Relaxed structures: ZnTe

In ZnTe, one Zn atom in 12 was replaced by Mg, Cr or Pb. All runs used one cell of 24 atoms, in which the atoms and the lattice relaxed.

Mg substituting for Zn in ZnTe (P6422), 1 in 12, relaxed in r2SCAN:
{"group": "C222", "cell": {"a": 8.575, "b": 15.014, "c": 9.789}, "sites": [["Mg", "2a", 0, 0, 0], ["Te", "2c", 0, 0.5, 0.5], ["Te", "2d", 0, 0, 0.5], ["Te", "4k", 0.25, 0.25, 0.4969], ["Te", "8l", 0.1266, 0.3758, 0.1658], ["Te", "8l", 0.1268, 0.1296, 0.8276], ["Zn", "2b", 0, 0.5, 0], ["Zn", "4k", 0.25, 0.25, 0.0004], ["Zn", "8l", 0.1228, 0.3736, 0.6646], ["Zn", "8l", 0.1245, 0.1253, 0.335]]}

Mg substituting for Zn in ZnTe (P6422), 1 in 12, relaxed in PBEsol:
{"group": "C222", "cell": {"a": 8.5, "b": 14.904, "c": 9.647}, "sites": [["Mg", "2a", 0, 0, 0], ["Te", "2c", 0, 0.5, 0.5], ["Te", "2d", 0, 0, 0.5], ["Te", "4k", 0.25, 0.25, 0.4965], ["Te", "8l", 0.1268, 0.3759, 0.1658], ["Te", "8l", 0.127, 0.1303, 0.827], ["Zn", "2b", 0, 0.5, 0], ["Zn", "4k", 0.25, 0.25, 0.001], ["Zn", "8l", 0.1221, 0.3732, 0.6641], ["Zn", "8l", 0.1247, 0.125, 0.3351]]}

Mg substituting for Zn in ZnTe (P6422), 1 in 12, relaxed in r2SCAN+rVV10:
{"group": "C222", "cell": {"a": 8.524, "b": 14.927, "c": 9.745}, "sites": [["Mg", "2a", 0, 0, 0], ["Te", "2c", 0, 0.5, 0.5], ["Te", "2d", 0, 0, 0.5], ["Te", "4k", 0.25, 0.25, 0.4968], ["Te", "8l", 0.1266, 0.3758, 0.1659], ["Te", "8l", 0.1268, 0.1297, 0.8275], ["Zn", "2b", 0, 0.5, 0], ["Zn", "4k", 0.25, 0.25, 0.0006], ["Zn", "8l", 0.1227, 0.3735, 0.6644], ["Zn", "8l", 0.1247, 0.1252, 0.335]]}

Cr substituting for Zn in ZnTe (P6422), 1 in 12, spin-polarized, relaxed in r2SCAN:
{"group": "C222", "cell": {"a": 8.523, "b": 14.993, "c": 9.779}, "sites": [["Cr", "2a", 0, 0, 0], ["Te", "2c", 0, 0.5, 0.5], ["Te", "2d", 0, 0, 0.5], ["Te", "4k", 0.25, 0.25, 0.5018], ["Te", "8l", 0.1183, 0.1293, 0.8292], ["Te", "8l", 0.1264, 0.3758, 0.1653], ["Zn", "2b", 0, 0.5, 0], ["Zn", "4k", 0.25, 0.25, 0.9983], ["Zn", "8l", 0.1257, 0.3755, 0.668], ["Zn", "8l", 0.1276, 0.1256, 0.3381]]}

Cr substituting for Zn in ZnTe (P6422), 1 in 12, spin-polarized, relaxed in PBEsol:
{"group": "C222", "cell": {"a": 8.451, "b": 14.859, "c": 9.608}, "sites": [["Cr", "2a", 0, 0, 0], ["Te", "2c", 0, 0.5, 0.5], ["Te", "2d", 0, 0, 0.5], ["Te", "4k", 0.25, 0.25, 0.5033], ["Te", "8l", 0.1176, 0.1282, 0.8306], ["Te", "8l", 0.1262, 0.3755, 0.1652], ["Zn", "2b", 0, 0.5, 0], ["Zn", "4k", 0.25, 0.25, 0.9973], ["Zn", "8l", 0.1263, 0.376, 0.6688], ["Zn", "8l", 0.128, 0.1256, 0.3383]]}

Cr substituting for Zn in ZnTe (P6422), 1 in 12, spin-polarized, relaxed in r2SCAN+rVV10:
{"group": "C222", "cell": {"a": 8.47, "b": 14.902, "c": 9.736}, "sites": [["Cr", "2a", 0, 0, 0], ["Te", "2c", 0, 0.5, 0.5], ["Te", "2d", 0, 0, 0.5], ["Te", "4k", 0.25, 0.25, 0.5019], ["Te", "8l", 0.1182, 0.1294, 0.8292], ["Te", "8l", 0.1264, 0.3758, 0.1653], ["Zn", "2b", 0, 0.5, 0], ["Zn", "4k", 0.25, 0.25, 0.9984], ["Zn", "8l", 0.1257, 0.3756, 0.6681], ["Zn", "8l", 0.1278, 0.1255, 0.3382]]}

Pb substituting for Zn in ZnTe (P6422), 1 in 12, relaxed in r2SCAN:
24
Lattice="8.569 0 0 -4.2845 7.58 -0.1199 0 -0.1559 9.9442" pbc="T T T"
Te 3.214 2.268 1.354
Te 5.295 5.61 1.492
Te 7.482 1.832 1.64
Te 0.975 5.701 1.593
Zn 0.017 3.695 3.229
Pb 2.702 -0.052 3.313
Zn 6.486 -0.052 3.313
Zn 4.301 3.781 3.276
Te 5.26 1.775 4.912
Te 3.198 5.645 4.865
Te 1.01 1.866 5.013
Te -1.071 5.208 5.151
Zn 3.122 1.826 6.641
Zn 7.417 1.815 6.624
Zn 1.089 5.493 6.615
Zn 5.273 5.627 6.561
Te 4.277 3.717 8.13
Te 2.14 -0.13 8.285
Te 6.4 -0.13 8.285
Te -0.007 3.603 8.319
Zn 5.374 1.827 9.834
Zn -1.163 5.494 9.808
Zn 3.133 5.505 9.825
Zn 0.989 1.693 9.888

Pb substituting for Zn in ZnTe (P6422), 1 in 12, relaxed in PBEsol:
24
Lattice="8.4968 0 0 -4.2484 7.4825 -0.1147 0 -0.1492 9.804" pbc="T T T"
Te 3.163 2.289 1.327
Te 5.247 5.567 1.497
Te 7.395 1.817 1.616
Te 0.959 5.632 1.564
Zn 0.059 3.646 3.17
Zn 4.308 3.737 3.247
Pb 2.762 -0.05 3.266
Zn 6.453 -0.05 3.266
Te 3.147 5.566 4.801
Te 0.999 1.816 4.92
Te 5.208 1.752 4.852
Te -1.086 5.094 5.09
Zn 3.077 1.837 6.549
Zn 7.345 1.82 6.524
Zn 1.061 5.434 6.531
Zn 5.203 5.616 6.456
Te 4.261 3.689 8.014
Te 2.146 -0.124 8.168
Te 6.355 -0.124 8.168
Te 0.013 3.545 8.207
Zn 5.31 1.8 9.69
Zn -1.171 5.397 9.672
Zn 3.097 5.414 9.697
Zn 0.955 1.618 9.765

Pb substituting for Zn in ZnTe (P6422), 1 in 12, relaxed in r2SCAN+rVV10:
24
Lattice="8.5162 0 0 -4.2581 7.5243 -0.1182 0 -0.1532 9.8988" pbc="T T T"
Te 3.181 2.271 1.348
Te 5.262 5.583 1.497
Te 7.426 1.823 1.633
Te 0.968 5.664 1.583
Zn 0.034 3.669 3.207
Pb 2.724 -0.051 3.297
Zn 6.46 -0.051 3.297
Zn 4.292 3.753 3.269
Te 3.168 5.6 4.844
Te 5.226 1.758 4.894
Te 1.004 1.84 4.98
Te -1.077 5.151 5.129
Zn 5.23 5.608 6.525
Zn 3.097 1.82 6.611
Zn 7.371 1.807 6.594
Zn 1.074 5.453 6.588
Te 4.256 3.697 8.09
Te 2.132 -0.128 8.247
Te 6.358 -0.128 8.247
Te -0.002 3.572 8.285
Zn 5.332 1.816 9.788
Zn -1.161 5.449 9.765
Zn 3.113 5.462 9.781
Zn 0.972 1.661 9.85
